Relaxed structures: Ti3MnFe2

In Ti3MnFe2, every Ti atom was replaced by Nb or Ta. Each began in the structure of Ti3MnFe2, and the atoms and the lattice relaxed within its symmetry.

Ti3MnFe2 (P4/mmm), spin-polarized, relaxed in TM (VASP):
{"group": "P4/mmm", "cell": {"a": 2.936, "c": 8.838}, "sites": [["Fe", "2h", 0.5, 0.5, 0.1642], ["Mn", "1d", 0.5, 0.5, 0.5], ["Ti", "1a", 0, 0, 0], ["Ti", "2g", 0, 0, 0.3334]]}

Ta3MnFe2 (P4/mmm), spin-polarized, relaxed in TM (VASP):
{"group": "P4/mmm", "cell": {"a": 3.043, "c": 9.119}, "sites": [["Fe", "2h", 0.5, 0.5, 0.1681], ["Mn", "1d", 0.5, 0.5, 0.5], ["Ta", "1a", 0, 0, 0], ["Ta", "2g", 0, 0, 0.3341]]}

Ta3MnFe2 (P4/mmm), spin-polarized, relaxed in r2SCAN (GPAW):
{"group": "P4/mmm", "cell": {"a": 3.058, "c": 9.239}, "sites": [["Fe", "2h", 0.5, 0.5, 0.1691], ["Mn", "1d", 0.5, 0.5, 0.5], ["Ta", "1a", 0, 0, 0], ["Ta", "2g", 0, 0, 0.335]]}
